Trigonal LiSn2As2 from first principles

This crystal was modelled from NaSn2As2 (R-3m) by replacing Na by Li.

How was it computed?
We optimised the atoms and lattice with plane-wave PBEsol in VASP, keeping the symmetry. For comparison we relaxed it with the machine-learned potential PET-MAD-S 1.6 and r2SCAN (VASP).

Computing times, on virtual CPUs of a shared server
Method | k-points | One run
PBEsol (VASP) | 11×11×11 | 3.8 min on 1 CPU
r2SCAN (VASP) | 11×11×11 | 2.7 min on 2 CPUs
PET-MAD-S 1.6 | n/a | under 1 s on 1 CPU
One run is the wall time to compute the 5-atom cell from scratch, at fixed geometry with those k-points, plus any analysis of its bands, orbitals and charges, which differs between methods.

The density of states is a broadened average over interpolated bands, and can be 20% or more from the value at the Fermi level itself.

Where are the atoms?
The crystal is trigonal (R-3m). Its primitive cell in POSCAR format:
LiSn2As2
1.0
1.9936 3.453 0
-1.9936 3.453 0
0 -2.302 8.2848
Li As Sn
1 2 2
Direct
0 0 0
0.396 0.396 0.1879
0.604 0.604 0.8121
0.2141 0.2141 0.6424
0.7859 0.7859 0.3577

What does the calculation predict?
Property | PBEsol | PET-MAD-S 1.6 | r2SCAN
Formation energy (eV/atom) | −0.264 | −0.275 | n/a
Volume per atom (Å³) | 22.81 | 23.54 | 23.74
Bulk modulus (GPa) | n/a | 39 | n/a
Density of states at E_F (states/eV per atom) | 0.30 | n/a | 0.29
Highest phonon at Γ (cm⁻¹) | n/a | 231 | n/a

It has no band gap in PBEsol, and the states at the Fermi level are mainly As p and Sn p.

What is known of its stability?
At 0 K, local-orbital LDA in the program SIESTA finds no imaginary vibration at the zone centre.